Relaxed structures: Ge2SbScO5

In Ge2SbScO5, every Sb atom was replaced by As or Bi. Each began in the structure of Ge2SbScO5, and the atoms and the lattice relaxed within its symmetry.

Ge2AsScO5 (P3m1), held on the lattice of Ge2SbScO5, relaxed in rev-vdW-DF2 (VASP):
{"group": "P3m1", "cell": {"a": 3.26, "c": 14.435}, "sites": [["As", "1a", 0, 0, 0.6912], ["Ge", "1b", "1/3", "2/3", 0.9377], ["Ge", "1c", "2/3", "1/3", 0.2078], ["O", "1a", 0, 0, 0.999], ["O", "1b", "1/3", "2/3", 0.1793], ["O", "1b", "1/3", "2/3", 0.4771], ["O", "1c", "2/3", "1/3", 0.3343], ["O", "1c", "2/3", "1/3", 0.7503], ["Sc", "1a", 0, 0, 0.4234]]}
